Relaxed structures: Al4PAs3

Films of Al4PAs3 with (010) faces were cut to different thicknesses. Each has the bulk's composition, and bare surfaces. Indices refer to the conventional cell of the ordered crystal (Cm). On the cubic axes of the simpler crystal in which P and As aren't told apart, (010) is of the type {110}. The in-plane lattice was held at the bulk's, and all atoms relaxed.

The (010) surface of Al4PAs3 (Cm), 4.0 Å film, relaxed in PBE (VASP):
16
Lattice="6.9469 0 0 -2.3226 13.0998 0 0 0 15.0072" pbc="T T F"
As 3.273 2.359 6.238
As -1.343 8.839 6.236
As 3.281 12.143 6.203
P 0.964 5.599 6.456
Al 3.648 0.135 7.206
Al 3.651 9.945 7.228
Al 1.339 3.442 7.295
Al -0.945 6.664 7.305
Al 0.216 0.114 7.702
Al 0.178 9.992 7.713
Al 4.813 3.395 7.78
Al 2.486 6.685 7.801
P -0.197 12.149 8.551
As -0.182 2.289 8.771
As 4.442 5.593 8.804
As 2.111 8.909 8.769

The (010) surface of Al4PAs3 (Cm), 6.0 Å film, relaxed in PBE (VASP):
24
Lattice="6.9469 0 0 -2.3226 13.0998 0 0 0 17.0145" pbc="T T F"
As 3.452 2.455 6.248
As -1.098 9.028 6.251
As 3.469 12.299 6.265
P 1.149 5.724 6.379
Al 3.607 0.104 6.923
Al 1.314 3.448 6.896
Al -0.925 6.672 6.903
Al 3.671 9.943 6.879
As -0.184 2.326 8.507
Al 4.381 3.101 8.507
As 4.459 5.608 8.507
Al 2.069 6.377 8.507
As 2.145 8.884 8.507
Al -0.205 9.743 8.507
P -0.176 12.17 8.507
Al 4.457 12.919 8.507
Al 3.607 0.104 10.091
Al 1.314 3.448 10.118
Al -0.925 6.672 10.112
Al 3.671 9.943 10.135
P 1.149 5.724 10.636
As 3.469 12.299 10.75
As 3.452 2.455 10.766
As -1.098 9.028 10.763

The (010) surface of Al4PAs3 (Cm), 8.0 Å film, relaxed in PBE (VASP):
32
Lattice="6.9469 0 0 -2.3226 13.0998 0 0 0 19.0217" pbc="T T F"
As 3.463 2.451 6.211
As -1.113 9.029 6.213
As 3.471 12.293 6.253
P 1.152 5.732 6.397
Al 3.672 0.151 7.039
Al 1.387 3.482 7.005
Al -0.884 6.719 7.008
Al 3.715 9.972 6.991
Al 4.491 3.169 8.352
Al 2.139 6.43 8.431
Al -0.138 9.798 8.365
Al 4.548 12.982 8.381
As -0.111 2.372 8.571
As 4.51 5.647 8.557
As 2.181 8.919 8.574
P -0.123 12.201 8.554
As 3.342 2.369 10.448
P 1.039 5.651 10.467
As -1.272 8.922 10.451
As 3.348 12.197 10.465
Al 5.71 6.433 10.64
Al 0.977 12.98 10.59
Al 1.023 3.248 10.656
Al 3.329 9.719 10.67
Al 0.277 0.169 12.013
Al 4.877 3.422 12.031
Al 2.511 6.701 11.983
Al 0.226 10.032 12.017
P -0.009 12.282 12.624
As 0.049 2.479 12.808
As 4.632 5.743 12.769
As 2.302 9.001 12.811

The (010) surface of Al4PAs3 (Cm), 10.0 Å film, relaxed in PBE (VASP):
40
Lattice="6.9469 0 0 -2.3226 13.0998 0 0 0 21.0289" pbc="T T F"
As 3.495 2.471 6.239
As -1.069 9.056 6.236
As 3.496 12.32 6.27
P 1.19 5.758 6.417
Al 3.689 0.164 7.033
Al 1.406 3.501 6.974
Al -0.856 6.736 6.985
Al 3.742 9.99 6.953
Al 4.497 3.174 8.406
Al -0.117 9.808 8.413
Al 4.553 12.992 8.422
As -0.108 2.376 8.502
As 4.521 5.653 8.506
Al 2.159 6.44 8.475
As 2.196 8.923 8.502
P -0.119 12.209 8.536
As 3.381 2.398 10.514
Al 1.05 3.273 10.514
P 1.09 5.681 10.514
Al 5.759 6.466 10.514
As -1.199 8.969 10.514
Al 3.387 9.754 10.514
As 3.393 12.239 10.514
Al 1 12.999 10.514
As -0.108 2.376 12.527
As 4.521 5.653 12.522
As 2.196 8.923 12.527
P -0.119 12.209 12.492
Al 4.497 3.174 12.623
Al 2.159 6.44 12.554
Al -0.117 9.808 12.616
Al 4.553 12.992 12.607
Al 3.689 0.164 13.996
Al -0.856 6.736 14.044
Al 1.406 3.501 14.055
Al 3.742 9.99 14.076
P 1.19 5.758 14.612
As 3.495 2.471 14.79
As -1.069 9.056 14.793
As 3.496 12.32 14.758
